Crystal record: Li3SbTe4 (Pm-3m)

Li3SbTe4 was derived from Ag3SbTe4 (Pm-3m) by replacing Ag by Li.

Method
VASP relaxed the cell in PBEsol, with PBE PAW potentials (Li_sv, Sb, Te), a 520 eV cutoff, Gaussian smearing of 0.1 eV. A copy was also relaxed with the machine-learned potential PET-OMat-S.

Computing times, on virtual CPUs of a shared server
Method | k-points | One run
PBEsol (VASP) | 7×7×7 | 66 s on 1 CPU
rSCAN (VASP) | 7×7×7 | 3.9 min on 2 CPUs
PET-OMat-S | n/a | under 1 s on 1 CPU
One run is the wall time to compute the 8-atom cell from scratch, at fixed geometry with those k-points, plus any analysis of its bands, orbitals and charges, which differs between methods.

A machine-learned potential finds that this structure, once disturbed, distorts and gains at least 155 meV per atom. The density of states is a broadened average over interpolated bands, and can be 20% or more from the value at the Fermi level itself.

Properties
Property | PBEsol | PET-OMat-S
Formation energy (eV/atom) | −0.286 | −0.304
Volume per atom (Å³) | 25.46 | 26.72
Density of states at E_F (states/eV per atom) | 0.58 | n/a
Highest phonon at Γ (cm⁻¹) | 284 | 265

It has no band gap in PBEsol, and the states at the Fermi level are mainly Te p and Sb p.

Stability
At 0 K, PBEsol finds it unstable, with imaginary vibration at the zone centre (down to 29i cm⁻¹).

Structure
The crystal is cubic (Pm-3m). Its primitive cell in extended XYZ format, in Å:
8
Lattice="5.8834 0 0 0 5.8834 0 0 0 5.8834" pbc="T T T"
Li 0 2.942 2.942
Li 2.942 0 2.942
Li 2.942 2.942 0
Sb 2.942 2.942 2.942
Te 2.942 0 0
Te 0 2.942 0
Te 0 0 2.942
Te 0 0 0